Relaxed structures: Au2Zn

In Au2Zn, every Au atom was replaced by Zr, Ag, Cd or Hg. Each began in the structure of Au2Zn, and the atoms and the lattice relaxed within its symmetry.

Au2Zn (I4/mmm), relaxed in PBEsol (our DFT code):
{"group": "I4/mmm", "cell": {"a": 2.965, "c": 10.828}, "sites": [["Au", "4e", 0, 0, 0.3447], ["Zn", "2a", 0, 0, 0]]}

Au2Zn (started in I4/mmm), relaxed in optB88-vdW (CP2K):
{"group": "C2/m", "cell": {"a": 4.27, "b": 4.283, "c": 5.909, "beta": 111.09}, "sites": [["Au", "4i", 0.1553, 0.5, 0.3108], ["Zn", "2a", 0, 0, 0]]}

Zr2Zn (started in I4/mmm), relaxed in r2SCAN (our DFT code):
{"group": "C2/m", "cell": {"a": 4.65, "b": 4.656, "c": 6.112, "beta": 112.34}, "sites": [["Zn", "2a", 0, 0, 0], ["Zr", "4i", 0.1562, 0.5, 0.3122]]}

Zr2Zn (started in I4/mmm), relaxed in HSE06 (our DFT code):
{"group": "Fmmm", "cell": {"a": 4.658, "b": 4.659, "c": 11.379}, "sites": [["Zn", "4a", 0, 0, 0], ["Zr", "8i", 0, 0, 0.3422]]}

Zr2Zn (started in I4/mmm), relaxed in optB88-vdW (CP2K):
{"group": "C2/m", "cell": {"a": 4.682, "b": 4.683, "c": 6.087, "beta": 112.6}, "sites": [["Zn", "2b", 0, 0.5, 0], ["Zr", "4i", 0.1568, 0, 0.3134]]}

Ag2Zn (Fmmm), relaxed in PBEsol (our DFT code):
{"group": "Fmmm", "cell": {"a": 4.113, "b": 4.137, "c": 11.05}, "sites": [["Ag", "8i", 0, 0, 0.1589], ["Zn", "4b", 0, 0, 0.5]]}

Ag2Zn (started in Fmmm), relaxed in r2SCAN (our DFT code):
{"group": "C2/m", "cell": {"a": 4.129, "b": 4.172, "c": 5.98, "beta": 110.11}, "sites": [["Ag", "4i", 0.1587, 0.5, 0.3174], ["Zn", "2a", 0, 0, 0]]}

Ag2Zn (started in Fmmm), relaxed in optB88-vdW (CP2K):
{"group": "C2/m", "cell": {"a": 4.194, "b": 4.226, "c": 6.103, "beta": 109.97}, "sites": [["Ag", "4i", 0.1596, 0, 0.3187], ["Zn", "2b", 0, 0.5, 0]]}

Cd2Zn (C2/m), relaxed in r2SCAN (our DFT code):
{"group": "C2/m", "cell": {"a": 4.437, "b": 4.122, "c": 6.548, "beta": 97.22}, "sites": [["Cd", "4i", 0.1419, 0.5, 0.3129], ["Zn", "2a", 0, 0, 0]]}

Cd2Zn (C2/m), relaxed in HSE06 (our DFT code):
{"group": "C2/m", "cell": {"a": 4.452, "b": 4.272, "c": 6.494, "beta": 100.11}, "sites": [["Cd", "4i", 0.1453, 0.5, 0.3134], ["Zn", "2a", 0, 0, 0]]}

Hg2Zn (started in P-3m1), relaxed in optB88-vdW (CP2K) (doubtful: it relaxed to a cell whose proportions differ from the given one's by over 8%):
{"group": "C2/m", "cell": {"a": 6.336, "b": 3.649, "c": 6.202, "beta": 90.08}, "sites": [["Hg", "4i", 0.1667, 0.5, 0.6881], ["Zn", "2a", 0, 0, 0]]}

Cd2Zn (C2/m), held on the lattice of Au2Zn, relaxed in PBEsol (our DFT code):
{"group": "C2/m", "cell": {"a": 4.189, "b": 4.197, "c": 5.806, "beta": 111.13}, "sites": [["Cd", "4i", 0.1577, 0.5, 0.3154], ["Zn", "2a", 0, 0, 0]]}

Cd2Zn (C2/m), held on the lattice of Au2Zn, relaxed in optB88-vdW (CP2K):
{"group": "C2/m", "cell": {"a": 4.271, "b": 4.283, "c": 5.908, "beta": 111.1}, "sites": [["Cd", "4i", 0.1579, 0.5, 0.3154], ["Zn", "2a", 0, 0, 0]]}
